Relaxed structures: VO2

In VO2, one V atom in 8 was replaced by Cr, Nb or Sb. All runs used one cell of 24 atoms, in which the atoms and the lattice relaxed.

Cr substituting for V in VO2 (P42/mnm), 1 in 8, spin-polarized, relaxed in LDA (VASP):
{"group": "Immm", "cell": {"a": 6.393, "b": 6.395, "c": 10.913}, "sites": [["Cr", "2a", 0, 0, 0], ["O", "4e", 0.205, 0.5, 0.5], ["O", "4f", 0.2014, 0.5, 0], ["O", "8l", 0, 0.202, 0.3753], ["O", "8l", 0, 0.2037, 0.1258], ["O", "8m", 0.203, 0.5, 0.248], ["V", "2c", 0, 0, 0.5], ["V", "4i", 0, 0, 0.2443], ["V", "4j", 0, 0.5, 0.1268], ["V", "4j", 0, 0.5, 0.3784]]}

Nb substituting for V in VO2 (P42/mnm), 1 in 8, relaxed in LDA (VASP):
{"group": "Imm2", "cell": {"a": 6.445, "b": 11.034, "c": 6.468}, "sites": [["Nb", "2b", 0, 0.5, 0.9983], ["O", "4c", 0.1926, 0, 0.4992], ["O", "4c", 0.205, 0.5, 0.4986], ["O", "4d", 0, 0.1223, 0.2067], ["O", "4d", 0, 0.1223, 0.7913], ["O", "4d", 0, 0.3686, 0.2044], ["O", "4d", 0, 0.3687, 0.7936], ["O", "8e", 0.206, 0.2483, 0.499], ["V", "2a", 0, 0, 0.9989], ["V", "4d", 0, 0.1347, 0.4991], ["V", "4d", 0, 0.2346, 0.9992], ["V", "4d", 0, 0.379, 0.4985]]}

Sb substituting for V in VO2 (P42/mnm), 1 in 8, relaxed in LDA (VASP):
{"group": "Immm", "cell": {"a": 6.417, "b": 6.454, "c": 11.133}, "sites": [["O", "4e", 0.1893, 0.5, 0.5], ["O", "4f", 0.203, 0.5, 0], ["O", "8l", 0, 0.2054, 0.1336], ["O", "8l", 0, 0.209, 0.3783], ["O", "8m", 0.2095, 0.5, 0.2519], ["Sb", "2a", 0, 0, 0], ["V", "2c", 0, 0, 0.5], ["V", "4i", 0, 0, 0.2707], ["V", "4j", 0, 0.5, 0.1244], ["V", "4j", 0, 0.5, 0.3631]]}
